Cubic Ba2WReO6 from first principles

Ba2WReO6 was built from Sr2CrReO6 (Fm-3m) by replacing Cr by W, then replacing Sr by Ba.

Method
We optimised the atoms and lattice with plane-wave PBEsol in VASP, keeping the symmetry. For comparison we relaxed it with the machine-learned potential CHGNet 0.3.0.

Computing times, on virtual CPUs of a shared server
Method | k-points | One run
PBEsol (VASP) | 7×7×7 | 1.7 min on 1 CPU
SCAN (VASP) | 7×7×7 | 6.6 min on 1 CPU
CHGNet 0.3.0 | n/a | under 1 s on 1 CPU
One run is the wall time to compute the 10-atom cell from scratch, at fixed geometry with those k-points, plus any analysis of its bands, orbitals and charges, which differs between methods.

The density of states is a broadened average over interpolated bands, and can be 20% or more from the value at the Fermi level itself.

Structure
The crystal is cubic (Fm-3m). Its primitive cell in POSCAR format:
Ba2WReO6
1.0
0 4.0156 4.0156
4.0156 0 4.0156
4.0156 4.0156 0
O W Ba Re
6 1 2 1
Direct
0.7461 0.2539 0.2539
0.2539 0.7461 0.7461
0.2539 0.7461 0.2539
0.7461 0.2539 0.7461
0.2539 0.2539 0.7461
0.7461 0.7461 0.2539
0.5 0.5 0.5
0.25 0.25 0.25
0.75 0.75 0.75
0 0 0

Properties
Property | Method and value
Formation energy (eV/atom) | PBEsol gives −2.349
Volume per atom (Å³) | PBEsol gives 12.95, CHGNet 0.3.0 gives 14.22
Bulk modulus (GPa) | CHGNet 0.3.0 gives 139
Density of states at E_F (states/eV per atom) | PBEsol gives 0.33

It has no band gap in PBEsol, and the states at the Fermi level are mainly Re d and O p.

Stability
At 0 K, CHGNet 0.3.0 finds it unstable, with imaginary vibration at the zone centre (down to 89i cm⁻¹).